Crystal record: BaCaAgAuBi2 (C2/m)

BaCaAgAuBi2 was derived from BaCaAu2Sb2 (P-3m1) by replacing Sb by Bi, then replacing 50% of the Au by Ag in an ordered pattern.

How was it computed?
PBEsol: plane-wave DFT (our DFT code), gave the structure
HSE06: hybrid DFT (our DFT code), at the PBEsol geometry
PET-OMat-S: machine-learned potential, relaxed for itself

Computing times, on virtual CPUs of a shared AMD EPYC server
Method | k-points | One run
PBEsol (our DFT code) | 7×7×7 | 2.9 min on 2 CPUs
r2SCAN (VASP) | 7×7×7 | not given
HSE06 (our DFT code) | 7×7×7 | 1.9 min on 16 CPUs
HSE12s (our DFT code) | 7×7×7 | 2 min on 16 CPUs
PET-OMat-S | n/a | under 1 s on 1 CPU
One run is the wall time to compute the 12-atom cell from scratch, at fixed geometry with those k-points, plus any analysis of its bands, orbitals and charges, which differs between methods.

HSE06 tends to make a metal's bands too wide and its moments too large, so a GGA is often nearer to measurement. The density of states is a broadened average over interpolated bands, and can be 20% or more from the value at the Fermi level itself.

Where are the atoms?
The crystal is monoclinic (C2/m). Its primitive cell in POSCAR format:
BaCaAgAuBi2
1.0
-4.849 0 0
0 8.3867 -0.0247
2.4245 -4.1686 -8.3784
Ca Bi Ba Ag Au
2 4 2 2 2
Direct
0.75 0.75 0.5
0.25 0.25 0.5
0.6371 0.9726 0.2742
0.125 0.4539 0.2501
0.375 0.0461 0.7499
0.8629 0.5274 0.7258
0.9988 0.9923 0.9976
0.5012 0.5077 0.0024
0.8354 0.1638 0.6708
0.6646 0.3362 0.3292
0.3508 0.6893 0.7015
0.1492 0.8107 0.2985

What does the calculation predict?
Formation energy (eV/atom): PBEsol gives −0.686, PET-OMat-S gives −0.651
Volume per atom (Å³): PBEsol gives 28.44, PET-OMat-S gives 30.39
Bulk modulus (GPa): PET-OMat-S gives 38
Density of states within 0.4 eV of E_F (states/eV per atom): PBEsol gives 0.12, HSE06 gives 0.05

It has no band gap in PBEsol. It has none in HSE06 or HSE12s either. r2SCAN-L in the program VASP has no result, as it failed a test of convergence.

What is known of its stability?
At 0 K, PET-OMat-S finds no imaginary vibration in a supercell of 48 atoms.